Relaxed structures: ZrTaMo

Films of ZrTaMo with (010) faces were cut to different thicknesses. Each has the bulk's composition, and bare surfaces. Indices refer to the conventional cell of the ordered crystal (Cmmm). The in-plane lattice was held at the bulk's, and all atoms relaxed.

ZrTaMo (Cmmm), relaxed in PBE (VASP):
{"group": "Cmmm", "cell": {"a": 4.946, "b": 13.851, "c": 3.297}, "sites": [["Mo", "2a", 0, 0, 0], ["Mo", "2c", 0, 0.5, 0.5], ["Ta", "4j", 0, 0.1501, 0.5], ["Zr", "4i", 0, 0.3378, 0]]}

The (010) surface of ZrTaMo (Cmmm), 6.9 Å film, relaxed in PBE (VASP):
6
Lattice="3.2972 0 0 0 4.9462 0 0 0 17.4942" pbc="T T F"
Zr 0 0 6.483
Ta 1.649 2.473 6.722
Mo 1.649 0 8.747
Mo 0 2.473 8.747
Ta 1.649 2.473 10.772
Zr 0 0 11.011

The (010) surface of ZrTaMo (Cmmm), 13.9 Å film, relaxed in PBE (VASP):
12
Lattice="3.2972 0 0 0 4.9462 0 0 0 24.4196" pbc="T T F"
Zr 0 0 6.482
Ta 1.649 2.473 6.788
Mo 1.649 0 8.691
Mo 0 2.473 8.78
Ta 1.649 2.473 10.877
Zr 0 0 10.982
Zr 0 2.473 13.438
Ta 1.649 0 13.542
Mo 0 0 15.64
Mo 1.649 2.473 15.728
Ta 1.649 0 17.631
Zr 0 2.473 17.937

The (010) surface of ZrTaMo (Cmmm), 20.8 Å film, relaxed in PBE (VASP):
18
Lattice="3.2972 0 0 0 4.9462 0 0 0 31.345" pbc="T T F"
Zr 0 0 6.485
Ta 1.649 2.473 6.781
Mo 1.649 0 8.694
Mo 0 2.473 8.776
Ta 1.649 2.473 10.871
Zr 0 0 10.988
Zr 0 2.473 13.433
Ta 1.649 0 13.585
Mo 0 0 15.673
Mo 1.649 2.473 15.673
Ta 1.649 0 17.76
Zr 0 2.473 17.912
Zr 0 0 20.357
Ta 1.649 2.473 20.474
Mo 0 2.473 22.569
Mo 1.649 0 22.651
Ta 1.649 2.473 24.564
Zr 0 0 24.86
